Relaxed structures: Mg3GeSi4N8

One point defect at a time was put into Mg3GeSi4N8: Mg vacancy (site 2 of 2); Si vacancy (site 1 of 3). The perfect cell has 32 atoms. Its lattice was held, and the atoms relaxed.

Mg3GeSi4N8 (C2), relaxed in HSE06 (VASP):
{"group": "C2", "cell": {"a": 6.613, "b": 7.861, "c": 6.719, "beta": 90.25}, "sites": [["Ge", "2a", 0, 0.4822, 0], ["Mg", "2b", 0, 0.0092, 0.5], ["Mg", "4c", 0.247, 0.75, 0.7473], ["N", "4c", 0.0332, 0.8812, 0.217], ["N", "4c", 0.0346, 0.3629, 0.6993], ["N", "4c", 0.2106, 0.1365, 0.967], ["N", "4c", 0.2122, 0.6232, 0.465], ["Si", "2a", 0, 0.0041, 0], ["Si", "2b", 0, 0.4962, 0.5], ["Si", "4c", 0.2459, 0.7503, 0.2537]]}

A neutral Mg vacancy (site 2 of 2) in Mg3GeSi4N8 (C2), 32-atom cell, relaxed in HSE06 (VASP):
31
Lattice="6.6127 0 0.0143 0 7.861 0 -3.2921 -3.9305 6.7117" pbc="T T T"
Si 3.331 3.994 0.109
Ge -0.024 4.166 0.126
N 4.76 2.959 0.259
N 1.548 6.946 0.28
N -0.232 0.949 1.354
Si 5.014 1.911 1.615
N 3.13 4.943 1.56
N 3.55 0.806 1.658
Mg 1.566 1.805 1.799
Si 1.699 5.928 1.789
Mg 5.047 6.177 1.855
N 0.188 4.985 2.033
N -1.435 2.869 3.064
N 1.896 -1.003 3.171
Si 3.251 -0.034 3.308
Mg 3.32 3.829 3.43
Si -0.062 3.889 3.393
N 1.363 2.982 3.571
N 4.726 -0.853 3.744
N 3.097 1.238 4.418
Mg -1.432 1.276 4.497
Si 1.631 1.943 4.946
Mg 1.612 -1.812 5.013
N -0.255 4.846 4.975
Si -1.698 -1.879 5.112
N 3.523 -2.923 5.24
N 0.304 0.992 5.416
N 1.803 3.008 6.436
N -1.407 -0.992 6.621
Ge -0.022 3.838 6.646
Si 3.34 -3.87 6.668

A neutral Mg vacancy (site 2 of 2) in Mg3GeSi4N8 (C2), 32-atom cell, relaxed in PBEsol (VASP):
31
Lattice="6.6438 0 0.0106 0 7.8804 0 -3.3113 -3.9402 6.7128" pbc="T T T"
Si 3.342 4.007 0.107
Ge -0.022 4.171 0.091
N 4.76 2.954 0.24
N 1.543 6.952 0.274
N -0.234 0.952 1.364
Si 5.031 1.918 1.61
N 3.146 4.962 1.566
N 3.553 0.818 1.672
Mg 1.57 1.816 1.786
Si 1.699 5.944 1.793
Mg 5.074 6.182 1.844
N 0.187 5.01 2.041
N -1.448 2.881 3.068
N 1.89 -0.992 3.181
Si 3.267 -0.039 3.312
Si -0.057 3.899 3.388
Mg 3.339 3.852 3.422
N 1.384 2.984 3.563
N 4.758 -0.852 3.73
N 3.127 1.219 4.47
Mg -1.429 1.285 4.487
Mg 1.61 -1.829 5.013
Si 1.641 1.95 4.953
N -0.256 4.857 4.969
Si -1.707 -1.885 5.105
N 3.534 -2.927 5.23
N 0.3 1.006 5.413
N 1.823 3.004 6.445
N -1.422 -0.986 6.616
Ge -0.032 3.837 6.646
Si 3.353 -3.882 6.667

A neutral Mg vacancy (site 2 of 2) in Mg3GeSi4N8 (C2), 32-atom cell, relaxed in r2SCAN (VASP):
31
Lattice="6.6184 0 0.0126 0 7.9147 0 -3.2966 -3.9573 6.6847" pbc="T T T"
Si 3.336 4.019 0.106
Ge -0.019 4.176 0.121
N 4.758 2.974 0.253
N 1.542 6.985 0.268
N -0.229 0.964 1.351
Si 5.02 1.926 1.61
N 3.132 4.974 1.557
N 3.547 0.824 1.658
Mg 1.571 1.821 1.79
Si 1.7 5.966 1.78
Mg 5.047 6.205 1.842
N 0.186 5.024 2.025
N -1.438 2.892 3.059
N 1.897 -1.007 3.157
Si 3.252 -0.034 3.296
Si -0.06 3.915 3.375
Mg 3.322 3.856 3.414
N 1.366 3.004 3.552
N 4.729 -0.855 3.725
N 3.095 1.244 4.404
Mg -1.446 1.304 4.497
Si 1.628 1.956 4.924
N -0.252 4.888 4.944
Mg 1.613 -1.831 4.991
Si -1.701 -1.891 5.086
N 3.525 -2.942 5.213
N 0.302 1.001 5.39
N 1.814 3.02 6.416
Si 3.341 -3.896 6.641
N -1.401 -1.007 6.598
Ge -0.024 3.868 6.618

A neutral Si vacancy (site 1 of 3) in Mg3GeSi4N8 (C2), 32-atom cell, relaxed in HSE06 (VASP):
{"group": "C2", "cell": {"a": 14.951, "b": 7.861, "c": 6.613, "beta": 116.0}, "sites": [["Ge", "2a", 0, 0.5112, 0], ["Ge", "2b", 0, 0.0105, 0.5], ["Mg", "4c", 0.1202, 0.2692, 0.8586], ["Mg", "4c", 0.1208, 0.7251, 0.3866], ["Mg", "4c", 0.2494, 0.993, 0.2443], ["N", "4c", 0.0174, 0.1182, 0.2513], ["N", "4c", 0.0175, 0.6243, 0.7853], ["N", "4c", 0.1107, 0.8843, 0.0855], ["N", "4c", 0.1256, 0.3647, 0.5948], ["N", "4c", 0.1291, 0.8815, 0.6668], ["N", "4c", 0.1356, 0.3774, 0.1669], ["N", "4c", 0.2329, 0.6295, 0.0169], ["N", "4c", 0.2357, 0.1155, 0.5061], ["Si", "2a", 0, 0.9906, 0], ["Si", "4c", 0.1219, 0.747, 0.891], ["Si", "4c", 0.1308, 0.2525, 0.3945], ["Si", "4c", 0.2495, 0.01, 0.7471]]}

A neutral Si vacancy (site 1 of 3) in Mg3GeSi4N8 (C2), 32-atom cell, relaxed in PBEsol (VASP):
{"group": "C2", "cell": {"a": 14.97, "b": 7.88, "c": 6.644, "beta": 116.16}, "sites": [["Ge", "2a", 0, 0.5113, 0], ["Ge", "2b", 0, 0.0148, 0.5], ["Mg", "4c", 0.1201, 0.2671, 0.8613], ["Mg", "4c", 0.1211, 0.7304, 0.3835], ["Mg", "4c", 0.2491, 0.4928, 0.7549], ["N", "4c", 0.0168, 0.6237, 0.7828], ["N", "4c", 0.0173, 0.119, 0.2474], ["N", "4c", 0.1115, 0.884, 0.0864], ["N", "4c", 0.1239, 0.3615, 0.5948], ["N", "4c", 0.1296, 0.8815, 0.6667], ["N", "4c", 0.1364, 0.3771, 0.1674], ["N", "4c", 0.2334, 0.6292, 0.016], ["N", "4c", 0.2365, 0.1152, 0.5058], ["Si", "2a", 0, 0.9907, 0], ["Si", "4c", 0.122, 0.747, 0.89], ["Si", "4c", 0.1306, 0.2517, 0.3928], ["Si", "4c", 0.2492, 0.0096, 0.7471]]}

A neutral Si vacancy (site 1 of 3) in Mg3GeSi4N8 (C2), 32-atom cell, relaxed in r2SCAN (VASP):
{"group": "C2", "cell": {"a": 14.907, "b": 7.915, "c": 6.618, "beta": 116.14}, "sites": [["Ge", "2a", 0, 0.5109, 0], ["Ge", "2b", 0, 0.0117, 0.5], ["Mg", "4c", 0.1204, 0.2671, 0.86], ["Mg", "4c", 0.1213, 0.7302, 0.3834], ["Mg", "4c", 0.2492, 0.4941, 0.7547], ["N", "4c", 0.0168, 0.6254, 0.7842], ["N", "4c", 0.0172, 0.1185, 0.249], ["N", "4c", 0.1113, 0.8846, 0.0858], ["N", "4c", 0.1252, 0.3621, 0.5956], ["N", "4c", 0.1297, 0.8807, 0.6667], ["N", "4c", 0.1362, 0.376, 0.1671], ["N", "4c", 0.2331, 0.6289, 0.0168], ["N", "4c", 0.2364, 0.1152, 0.5065], ["Si", "2a", 0, 0.9909, 0], ["Si", "4c", 0.122, 0.747, 0.891], ["Si", "4c", 0.1309, 0.2519, 0.3947], ["Si", "4c", 0.2497, 0.0095, 0.7473]]}
